Relaxed structures: GaSe

In a sheet of GaSe, every Se atom was replaced by S or Te. Each began in the structure of GaSe, and the atoms and the in-plane lattice relaxed within its symmetry.

A sheet of GaSe, relaxed in PBEsol+D3 (GPAW):
4
Lattice="3.7382 0 0 -1.8691 3.2373 0 0 0 17.8101" pbc="T T F"
Se 1.869 1.079 6.511
Ga 0 0 7.694
Ga 0 0 10.118
Se 1.869 1.079 11.3

A sheet of GaSe, relaxed in MS2 (GPAW):
4
Lattice="3.761 0 0 -1.8805 3.2571 0 0 0 17.8101" pbc="T T F"
Se 1.88 1.086 6.512
Ga 0 0 7.683
Ga 0 0 10.128
Se 1.88 1.086 11.299

A sheet of GaS, relaxed in PBEsol+D3 (GPAW):
4
Lattice="3.5716 0 0 -1.7858 3.0931 0 0 0 17.575" pbc="T T F"
S 1.786 1.031 6.467
Ga 0 0 7.571
Ga 0 0 10.004
S 1.786 1.031 11.108

A sheet of GaS, relaxed in MS2 (GPAW):
4
Lattice="3.5962 0 0 -1.7981 3.1144 0 0 0 17.575" pbc="T T F"
S 1.798 1.038 6.468
Ga 0 0 7.562
Ga 0 0 10.013
S 1.798 1.038 11.107

A sheet of GaTe, relaxed in PBEsol+D3 (GPAW):
4
Lattice="4.0387 0 0 -2.0193 3.4976 0 0 0 18.0968" pbc="T T F"
Te 2.019 1.166 6.569
Ga 0 0 7.84
Ga 0 0 10.257
Te 2.019 1.166 11.528

A sheet of GaTe, relaxed in MS2 (GPAW):
4
Lattice="4.057 0 0 -2.0285 3.5134 0 0 0 18.0968" pbc="T T F"
Te 2.028 1.171 6.567
Ga 0 0 7.83
Ga 0 0 10.267
Te 2.028 1.171 11.53

A sheet of GaTe, held on the lattice of GaSe, relaxed in r2SCAN (VASP):
4
Lattice="3.7672 0 0 -1.8836 3.2625 0 0 0 17.8101" pbc="T T F"
Te 1.884 1.087 6.296
Ga 0 0 7.698
Ga 0 0 10.113
Te 1.884 1.087 11.515

A sheet of GaTe, held on the lattice of GaSe, relaxed in PBEsol+D3 (GPAW):
4
Lattice="3.7381 0 0 -1.869 3.2373 0 0 0 17.8101" pbc="T T F"
Te 1.869 1.079 6.286
Ga 0 0 7.704
Ga 0 0 10.108
Te 1.869 1.079 11.525

A sheet of GaTe, held on the lattice of GaSe, relaxed in MS2 (GPAW):
4
Lattice="3.7607 0 0 -1.8803 3.2569 0 0 0 17.8101" pbc="T T F"
Te 1.88 1.086 6.29
Ga 0 0 7.695
Ga 0 0 10.116
Te 1.88 1.086 11.521
